Y3Mn2Ge7 (Cmmm)

The starting structure is a calculated one from the Alexandria database (agm002345766).

The geometry is from r2SCAN (our DFT code, 500 eV cutoff) under symmetry constraints. Values from PBEsol (our DFT code), the machine-learned potential MACE-MPA-0 and the hybrid HSE06 (our DFT code) follow a separate relaxation.

Computing times, on virtual CPUs of a shared AMD EPYC server
Method | k-points | One run
r2SCAN (our DFT code) | 8×8×8 | 2.7 min on 2 CPUs
r2SCAN (VASP) | 8×8×8 | not given
PBEsol (our DFT code) | 8×8×8 | 74 s on 8 CPUs
r2SCAN+rVV10 (VASP) | 8×8×8 | not given
HSE06 (our DFT code) | 8×8×8 | 67 s on 16 CPUs
HISS (our DFT code) | 8×8×8 | 78 s on 16 CPUs
MACE-MPA-0 | n/a | under 1 s on 1 CPU
One run is the wall time to compute the 12-atom cell from scratch, at fixed geometry with those k-points, plus any analysis of its bands, orbitals and charges, which differs between methods.

The properties listed below are for a state with no moment on Mn. The formation energy's elemental references include antiferromagnetic fcc Mn. HSE06 tends to make a metal's bands too wide and its moments too large, so a GGA is often nearer to measurement. The density of states is a broadened average over interpolated bands, and can be 20% or more from the value at the Fermi level itself. The k-mesh alone can make changes of about 3% in the density of states, so its trend here is hardly resolved.

Property | Method and value
Formation energy (eV/atom) | r2SCAN gives −0.448, PBEsol gives −0.576, MACE-MPA-0 gives −0.513, HSE06 gives −0.209
Bulk modulus (GPa) | MACE-MPA-0 gives 89
Density of states within 0.4 eV of E_F (states/eV per atom) | r2SCAN gives 0.54, PBEsol gives 0.57, HSE06 gives 0.39

At 0 K, MACE-MPA-0 finds no imaginary vibration in a supercell of 48 atoms.

The crystal is orthorhombic (Cmmm). Its primitive cell in POSCAR format:
Y3Mn2Ge7
1.0
4.2327 0 0
0 0 4.2438
2.1164 -12.5062 0
Mn Ge Y
2 7 3
Direct
0.1255 0 0.7489
0.8745 0 0.2511
0.5 0.5 0
0.2181 0 0.5638
0.7819 0 0.4362
0.409 0 0.1821
0.591 0 0.8179
0.0916 0.5 0.8168
0.9084 0.5 0.1832
0 0 0
0.3146 0.5 0.3709
0.6854 0.5 0.6291